Cubic LaGa3 from first principles

LaGa3 was built from NdSn3 (Pm-3m) by replacing Sn by Ga, then replacing Nd by La.

Method
We optimised the atoms and lattice with plane-wave PBEsol in VASP, keeping the symmetry. For comparison we relaxed it with the machine-learned potential PET-OMat-S and r2SCAN (our DFT code).

Computing times, on virtual CPUs of a shared Intel Xeon (Granite Rapids) server
Method | k-points | One run
PBEsol (VASP) | 8×8×8 | not given
r2SCAN (our DFT code) | 8×8×8 | 40 s on 1 CPU
PET-OMat-S | n/a | under 1 s on 1 CPU
One run is the wall time to compute the 8-atom cell from scratch, at fixed geometry with those k-points, plus any analysis of its bands, orbitals and charges, which differs between methods.

The density of states is a broadened average over interpolated bands, and can be 20% or more from the value at the Fermi level itself.

Structure
The crystal is cubic, Pm-3m (No. 221), with a = 4.395 Å. Its sites are Ga 3c (0, 1/2, 1/2); La 1a (0, 0, 0).

Properties
Property | PBEsol | PET-OMat-S | r2SCAN
Formation energy (eV/atom) | −0.493 | −0.482 | −0.467
Volume per atom (Å³) | 21.22 | 22.45 | 22.02
Bulk modulus (GPa) | 68 | 60 | 64
Density of states within 0.4 eV of E_F (states/eV per atom) | 0.49 | n/a | 0.46
Shear modulus (GPa) | 36 | 28 | 35
Debye temperature from elasticity (K) | 274 | 248 | 271

It has no band gap in PBEsol, and the states at the Fermi level are mainly Ga p and La d.

Stability
At 0 K, PBEsol finds it unstable, with imaginary vibration at the zone centre (down to 35i cm⁻¹).